Relaxed structures: ScGaO3

In ScGaO3, one Ga atom in 8 was replaced by Sn, W or Hg. All runs used one cell of 40 atoms, in which the atoms and the lattice relaxed.

Sn substituting for Ga in ScGaO3 (R3c), 1 in 8, spin-polarized, relaxed in PBE (VASP):
{"group": "R3", "cell": {"a": 10.55, "c": 14.185}, "sites": [["Ga", "3a", 0, 0, 0.3533], ["Ga", "9b", 0.0026, 0.5033, 0.8575], ["Ga", "9b", 0.1643, 0.8292, 0.6923], ["O", "9b", 0.0068, 0.8256, 0.5817], ["O", "9b", 0.0074, 0.6536, 0.7531], ["O", "9b", 0.0076, 0.1604, 0.7466], ["O", "9b", 0.0081, 0.3249, 0.5795], ["O", "9b", 0.0092, 0.8552, 0.2498], ["O", "9b", 0.0122, 0.186, 0.0814], ["O", "9b", 0.1625, 0.692, 0.5888], ["O", "9b", 0.175, 0.0206, 0.4147], ["Sc", "3a", 0, 0, 0.1428], ["Sc", "3a", 0, 0, 0.6398], ["Sc", "9b", 0.0091, 0.5027, 0.1441], ["Sc", "9b", 0.1667, 0.3386, 0.9789], ["Sn", "3a", 0, 0, 0.8588]]}

W substituting for Ga in ScGaO3 (R3c), 1 in 8, spin-polarized, relaxed in PBE (VASP):
{"group": "R3", "cell": {"a": 10.486, "c": 14.066}, "sites": [["Ga", "3a", 0, 0, 0.3563], ["Ga", "9b", 0.0007, 0.5001, 0.8561], ["Ga", "9b", 0.1665, 0.8296, 0.6887], ["O", "9b", 0.0088, 0.8223, 0.5833], ["O", "9b", 0.0098, 0.6556, 0.7518], ["O", "9b", 0.0099, 0.3545, 0.2502], ["O", "9b", 0.0112, 0.8556, 0.2509], ["O", "9b", 0.0116, 0.188, 0.084], ["O", "9b", 0.0119, 0.1598, 0.7478], ["O", "9b", 0.1727, 0.6882, 0.5872], ["O", "9b", 0.1769, 0.0209, 0.4175], ["Sc", "3a", 0, 0, 0.1432], ["Sc", "3a", 0, 0, 0.6379], ["Sc", "9b", 0.0002, 0.5004, 0.144], ["Sc", "9b", 0.1667, 0.3361, 0.9772], ["W", "3a", 0, 0, 0.8463]]}
